Ir2CuZn3 (Cmmm)

Ir2CuZn3 was built from Ir2AuZn3 (Cmmm) by replacing Au by Cu.

Our DFT code relaxed the cell in r2SCAN, with our DFT code's soft PAW datasets, plane waves to 500 eV, Gaussian smearing of 0.1 eV. A copy was also relaxed with the hybrid HSE06 (our DFT code), PBEsol (our DFT code) and the machine-learned potential PET-OMAD-S.

Computing times, on virtual CPUs of a shared AMD EPYC server
Method | k-points | One run
r2SCAN (our DFT code) | 9×9×11 | 66 s on 1 CPU
PBEsol (our DFT code) | 9×9×11 | 43 s on 1 CPU
SCAN (VASP) | 9×9×11 | not given
HSE06 (our DFT code) | 7×7×9 | 43 s on 4 CPUs
PET-OMAD-S | n/a | under 1 s on 1 CPU
One run is the wall time to compute the 6-atom cell from scratch, at fixed geometry with those k-points, plus any analysis of its bands, orbitals and charges, which differs between methods.

HSE06 tends to make a metal's bands too wide and its moments too large, so a GGA is often nearer to measurement. The density of states is a broadened average over interpolated bands, and can be 20% or more from the value at the Fermi level itself.

data_Ir2CuZn3
_symmetry_space_group_name_H-M 'Cmmm'
_symmetry_Int_Tables_number 65
_cell_length_a 4.125
_cell_length_b 12.447
_cell_length_c 3.097
_cell_angle_alpha 90
_cell_angle_beta 90
_cell_angle_gamma 90
loop_
_atom_site_label
_atom_site_fract_x
_atom_site_fract_y
_atom_site_fract_z
Zn1 0 0.5 0.5
Zn2 0 0.1681 0.5
Ir1 0 0.3396 0
Cu1 0 0 0

At 0 K, r2SCAN finds no imaginary vibration at the zone centre.

Property | r2SCAN | HSE06 | PBEsol | PET-OMAD-S
Formation energy (eV/atom) | −0.216 | −0.263 | −0.160 | −0.186
Volume per atom (Å³) | 13.25 | 13.45 | 13.10 | 13.09
Bulk modulus (GPa) | n/a | n/a | 198 | 187
Density of states at E_F (states/eV per atom) | 0.18 | 0.13 | 0.20 | n/a
Shear modulus (GPa) | n/a | n/a | 73 | 67
Debye temperature from elasticity (K) | n/a | n/a | 329 | 315
Highest phonon at Γ (cm⁻¹) | 258 | 255 | 258 | 259

It has no band gap in r2SCAN. It has none in HSE06 either.